Relaxed structures: Mg3V2O8

In Mg3V2O8, every V atom was replaced by P, As or Sb. Each began in the structure of Mg3V2O8, and the atoms and the lattice relaxed within its symmetry.

Mg3V2O8 (Cmce), relaxed in r2SCAN (VASP):
{"group": "Cmce", "cell": {"a": 6.022, "b": 11.436, "c": 8.286}, "sites": [["Mg", "4a", 0, 0, 0], ["Mg", "8e", 0.25, 0.1355, 0.75], ["O", "8f", 0, 0.0027, 0.7542], ["O", "8f", 0, 0.2484, 0.2731], ["O", "16g", 0.2298, 0.1175, 0.4995], ["V", "8f", 0, 0.1203, 0.3802]]}

Mg3P2O8 (Cmce), relaxed in PBEsol (VASP):
{"group": "Cmce", "cell": {"a": 5.915, "b": 10.924, "c": 7.942}, "sites": [["Mg", "4a", 0, 0, 0], ["Mg", "8e", 0.25, 0.1413, 0.75], ["O", "8f", 0, 0.007, 0.2568], ["O", "8f", 0, 0.2402, 0.2799], ["O", "16g", 0.2164, 0.1185, 0.4931], ["P", "8f", 0, 0.1206, 0.3843]]}

Mg3As2O8 (Cmce), relaxed in r2SCAN (VASP):
{"group": "Cmce", "cell": {"a": 6.013, "b": 11.292, "c": 8.197}, "sites": [["As", "8f", 0, 0.1209, 0.3844], ["Mg", "4a", 0, 0, 0], ["Mg", "8e", 0.25, 0.1387, 0.75], ["O", "8f", 0, 0.0002, 0.7493], ["O", "8f", 0, 0.2462, 0.2717], ["O", "16g", 0.2328, 0.1187, 0.5006]]}

Mg3As2O8 (Cmce), relaxed in PBEsol (VASP):
{"group": "Cmce", "cell": {"a": 6.045, "b": 11.312, "c": 8.231}, "sites": [["As", "8f", 0, 0.12, 0.3848], ["Mg", "4a", 0, 0, 0], ["Mg", "8e", 0.25, 0.1394, 0.75], ["O", "8f", 0, 0.0016, 0.7498], ["O", "8f", 0, 0.2459, 0.2711], ["O", "16g", 0.2339, 0.1189, 0.5008]]}

Mg3Sb2O8 (Cmce), relaxed in PBEsol (VASP):
{"group": "Cmce", "cell": {"a": 6.168, "b": 11.735, "c": 8.612}, "sites": [["Mg", "4a", 0, 0, 0], ["Mg", "8e", 0.25, 0.1316, 0.75], ["O", "8f", 0, 0.0029, 0.756], ["O", "8f", 0, 0.2438, 0.7594], ["O", "16g", 0.249, 0.1184, 0.9878], ["Sb", "8f", 0, 0.1255, 0.3867]]}

Mg3P2O8 (Cmce), held on the lattice of Mg3V2O8, relaxed in r2SCAN (VASP):
{"group": "Cmce", "cell": {"a": 6.021, "b": 11.436, "c": 8.286}, "sites": [["Mg", "4a", 0, 0, 0], ["Mg", "8e", 0.25, 0.1475, 0.75], ["O", "8f", 0, 0.0147, 0.2606], ["O", "8f", 0, 0.2382, 0.2933], ["O", "16g", 0.2104, 0.1162, 0.4959], ["P", "8f", 0, 0.1196, 0.388]]}

Mg3P2O8 (Cmce), held on the lattice of Mg3V2O8, relaxed in PBEsol (VASP):
{"group": "Cmce", "cell": {"a": 6.037, "b": 11.427, "c": 8.298}, "sites": [["Mg", "4a", 0, 0, 0], ["Mg", "8e", 0.25, 0.1471, 0.75], ["O", "8f", 0, 0.0133, 0.26], ["O", "8f", 0, 0.2383, 0.2924], ["O", "16g", 0.2116, 0.1161, 0.496], ["P", "8f", 0, 0.1191, 0.388]]}
